Relaxed structures: Ca2Ni3AgSb4

One point defect at a time was put into Ca2Ni3AgSb4: Ca vacancy; Sb vacancy (site 2 of 3). The perfect cell has 30 atoms. Its lattice was held, and the atoms relaxed.

Ca2Ni3AgSb4 (P-4m2), relaxed in r2SCAN:
{"group": "P-4m2", "cell": {"a": 4.457, "c": 10.507}, "sites": [["Ag", "1b", 0.5, 0.5, 0], ["Ca", "2g", 0, 0.5, 0.7522], ["Ni", "1a", 0, 0, 0], ["Ni", "2g", 0, 0.5, 0.3812], ["Sb", "1c", 0.5, 0.5, 0.5], ["Sb", "1d", 0, 0, 0.5], ["Sb", "2g", 0, 0.5, 0.1451]]}

Ca2Ni3AgSb4 (P-4m2), relaxed in PBEsol:
{"group": "P-4m2", "cell": {"a": 4.422, "c": 10.416}, "sites": [["Ag", "1b", 0.5, 0.5, 0], ["Ca", "2g", 0, 0.5, 0.7527], ["Ni", "1a", 0, 0, 0], ["Ni", "2g", 0, 0.5, 0.3799], ["Sb", "1c", 0.5, 0.5, 0.5], ["Sb", "1d", 0, 0, 0.5], ["Sb", "2g", 0, 0.5, 0.1441]]}

A neutral Ca vacancy in Ca2Ni3AgSb4 (P-4m2), 30-atom cell, relaxed in r2SCAN:
29
Lattice="4.4568 4.4568 0 -8.9135 4.4568 0 0 0 10.5067" pbc="T T T"
Ag -2.213 2.207 0.017
Ag 2.213 2.25 0.017
Ni -4.457 4.457 0.023
Ag -2.228 6.685 0.027
Sb -2.176 4.432 1.54
Sb -6.737 4.481 1.54
Sb 2.228 4.457 1.542
Ca -4.448 2.237 2.592
Ca -4.466 6.677 2.592
Ni -6.644 4.405 4.024
Ni -2.27 4.508 4.024
Ni 2.228 4.457 4.007
Sb 0.002 0.011 5.2
Sb -2.21 2.237 5.191
Sb 2.21 2.22 5.191
Sb -0.002 4.445 5.2
Sb -4.457 4.457 5.299
Sb -2.228 6.685 5.308
Ni 0 2.228 6.492
Ni -4.49 6.709 6.507
Ni 0.034 6.661 6.507
Ca -2.206 4.446 7.911
Ca -6.707 4.467 7.911
Ca 2.228 4.457 7.878
Sb -4.454 2.244 8.994
Sb 0 2.228 8.983
Sb -4.46 6.669 8.994
Ni 4.414 4.415 10.492
Ni 0.043 4.499 10.492

A neutral Ca vacancy in Ca2Ni3AgSb4 (P-4m2), 30-atom cell, relaxed in PBEsol:
29
Lattice="4.4222 4.4222 0 -8.8444 4.4222 0 0 0 10.4163" pbc="T T T"
Ag -2.211 2.181 0.008
Ag 2.211 2.241 0.008
Ni -4.422 4.422 0.025
Ag -2.211 6.633 0.035
Sb -2.14 4.387 1.514
Sb 2.211 4.422 1.527
Sb -6.704 4.458 1.514
Ca -4.42 2.233 2.563
Ca -4.425 6.611 2.563
Ni -6.589 4.369 3.974
Ni 2.211 4.422 3.965
Ni -2.255 4.475 3.974
Sb -2.193 2.221 5.147
Sb 2.193 2.202 5.147
Sb 0.004 0.011 5.154
Sb -0.004 4.411 5.154
Sb -4.422 4.422 5.258
Sb -2.211 6.633 5.265
Ni 0 2.211 6.455
Ni 0.034 6.607 6.462
Ni -4.456 6.659 6.462
Ca 2.211 4.422 7.817
Ca -6.659 4.435 7.851
Ca -2.185 4.409 7.851
Sb -4.428 2.235 8.922
Sb 0 2.211 8.924
Sb -4.417 6.61 8.922
Ni 0.045 4.469 10.395
Ni -4.467 8.797 10.395

A neutral Sb vacancy (site 2 of 3) in Ca2Ni3AgSb4 (P-4m2), 30-atom cell, relaxed in r2SCAN:
{"group": "C222", "cell": {"a": 6.303, "b": 18.908, "c": 10.507}, "sites": [["Ag", "2b", 0, 0.5, 0], ["Ag", "4g", 0, 0.1671, 0], ["Ca", "4k", 0.25, 0.25, 0.7494], ["Ca", "8l", 0.2471, 0.4168, 0.2523], ["Ni", "2a", 0, 0, 0], ["Ni", "4g", 0, 0.3331, 0], ["Ni", "4k", 0.25, 0.25, 0.387], ["Ni", "8l", 0.2328, 0.4145, 0.6207], ["Sb", "2c", 0, 0.5, 0.5], ["Sb", "4h", 0, 0.157, 0.5], ["Sb", "4h", 0, 0.3306, 0.5], ["Sb", "4k", 0.25, 0.25, 0.1477], ["Sb", "8l", 0.2494, 0.083, 0.8542]]}

A neutral Sb vacancy (site 2 of 3) in Ca2Ni3AgSb4 (P-4m2), 30-atom cell, relaxed in PBEsol:
{"group": "C222", "cell": {"a": 6.254, "b": 18.762, "c": 10.416}, "sites": [["Ag", "2b", 0, 0.5, 0], ["Ag", "4g", 0, 0.1673, 0], ["Ca", "4k", 0.25, 0.25, 0.7498], ["Ca", "8l", 0.2475, 0.417, 0.2512], ["Ni", "2a", 0, 0, 0], ["Ni", "4g", 0, 0.333, 0], ["Ni", "4k", 0.25, 0.25, 0.3857], ["Ni", "8l", 0.2357, 0.4154, 0.6211], ["Sb", "2c", 0, 0.5, 0.5], ["Sb", "4h", 0, 0.1576, 0.5], ["Sb", "4h", 0, 0.3311, 0.5], ["Sb", "4k", 0.25, 0.25, 0.147], ["Sb", "8l", 0.2494, 0.0832, 0.8553]]}
